Crystal record: SbBiCl4I4 (Pmmm)

This crystal was built from SbNbCl4I4 (Imm2; itself made from TaCl2I2 by substitution) by rearranging the Nb and Sb atoms into a pattern of space group Pmmm, then replacing Nb by Bi.

How was it computed?
We optimised the atoms and lattice with plane-wave PBE+D3(BJ) in VASP, keeping the symmetry. We then ran r2SCAN+rVV10 (VASP) on the result.

Computing times, on virtual CPUs of a shared server
Method | k-points | One run
PBE+D3(BJ) (VASP) | 8×4×3 | 2.9 min on 2 CPUs
r2SCAN+rVV10 (VASP) | 8×4×3 | 7.3 min on 2 CPUs
HSEsol (VASP) | 4×2×2 | 6.3 min on 6 CPUs
One run is the wall time to compute the 10-atom cell from scratch, at fixed geometry with those k-points, plus any analysis of its bands, orbitals and charges, which differs between methods.

A machine-learned potential finds that this structure, once disturbed, distorts and gains at least 5 meV per atom. The density of states is a broadened average over interpolated bands, and can be 20% or more from the value at the Fermi level itself. The formation energy's elemental references include the I2 molecule.

Where are the atoms?
The crystal is orthorhombic (Pmmm). Its primitive cell in extended XYZ format, in Å:
10
Lattice="0 0 -4.1634 8.9419 0 0 0 -8.8745 0" pbc="T T T"
Cl 6.792 -4.437 -2
Cl 2.569 0 -2
Cl 1.934 -4.437 -2
Cl 6.157 0 -2
Bi 8.834 0 -2
Sb 4.363 -4.437 -2
I 4.363 -2.332 -4.081
I 8.834 -6.635 -4.081
I 4.363 -6.542 -4.081
I 8.834 -2.24 -4.081

What does the calculation predict?
Formation energy (eV/atom): PBE+D3(BJ) gives −0.655
Volume per atom (Å³): PBE+D3(BJ) gives 33.04
Density of states at E_F (states/eV per atom): PBE+D3(BJ) gives 0.63, r2SCAN+rVV10 gives 0.56

It has no band gap in PBE+D3(BJ), and the states at the Fermi level are mainly I p and Cl p.